Relaxed structures: InAlSb2

In InAlSb2, one Sb atom in 14 (next to 3 Al and 1 In) was replaced by S, Ge or Sn. All runs used one cell of 28 atoms, in which the atoms and the lattice relaxed.

S substituting for Sb (next to 3 Al and 1 In) in InAlSb2 (R3m), 1 in 14, relaxed in PBE (VASP):
{"group": "R3", "cell": {"a": 11.934, "c": 22.375}, "sites": [["Al", "3a", 0, 0, 0.2859], ["Al", "9b", 0.043, 0.8222, 0.9517], ["Al", "9b", 0.147, 0.4281, 0.2856], ["In", "3a", 0, 0, 0.7867], ["In", "9b", 0.045, 0.807, 0.4518], ["In", "9b", 0.1425, 0.4287, 0.7879], ["S", "3a", 0, 0, 0.9192], ["Sb", "3a", 0, 0, 0.4055], ["Sb", "9b", 0.0463, 0.8127, 0.0713], ["Sb", "9b", 0.0541, 0.8099, 0.5805], ["Sb", "9b", 0.1414, 0.4229, 0.9159], ["Sb", "9b", 0.142, 0.4272, 0.4061]]}

Ge substituting for Sb (next to 3 Al and 1 In) in InAlSb2 (R3m), 1 in 14, relaxed in PBE (VASP):
{"group": "R3", "cell": {"a": 11.916, "c": 22.248}, "sites": [["Al", "3a", 0, 0, 0.4299], ["Al", "9b", 0.0486, 0.2378, 0.0963], ["Al", "9b", 0.1548, 0.711, 0.4317], ["Ge", "3a", 0, 0, 0.7966], ["In", "3a", 0, 0, 0.9162], ["In", "9b", 0.0466, 0.2379, 0.5939], ["In", "9b", 0.1429, 0.7164, 0.9278], ["Sb", "3a", 0, 0, 0.3089], ["Sb", "9b", 0.0453, 0.232, 0.9749], ["Sb", "9b", 0.0503, 0.2408, 0.4655], ["Sb", "9b", 0.1413, 0.716, 0.7994], ["Sb", "9b", 0.1424, 0.7136, 0.3099]]}
